Relaxed structures: TiAl3

In TiAl3, every Ti atom was replaced by Zr, Nb or Ta. Each began in the structure of TiAl3, and the atoms and the lattice relaxed within its symmetry.

ZrAl3 (I4/mmm), relaxed in PBE (VASP):
{"group": "I4/mmm", "cell": {"a": 3.96, "c": 9.025}, "sites": [["Al", "2b", 0, 0, 0.5], ["Al", "4d", 0, 0.5, 0.25], ["Zr", "2a", 0, 0, 0]]}

ZrAl3 (I4/mmm), held on the lattice of TiAl3, relaxed in PBE (VASP):
{"group": "I4/mmm", "cell": {"a": 3.844, "c": 8.622}, "sites": [["Al", "2b", 0, 0, 0.5], ["Al", "4d", 0, 0.5, 0.25], ["Zr", "2a", 0, 0, 0]]}

ZrAl3 (I4/mmm), held on the lattice of TiAl3, relaxed in PBEsol (GPAW):
{"group": "I4/mmm", "cell": {"a": 3.821, "c": 8.554}, "sites": [["Al", "2b", 0, 0, 0.5], ["Al", "4d", 0, 0.5, 0.25], ["Zr", "2a", 0, 0, 0]]}

ZrAl3 (I4/mmm), held on the lattice of TiAl3, relaxed in LDA (SIESTA):
{"group": "I4/mmm", "cell": {"a": 3.781, "c": 8.477}, "sites": [["Al", "2b", 0, 0, 0.5], ["Al", "4d", 0, 0.5, 0.25], ["Zr", "2a", 0, 0, 0]]}
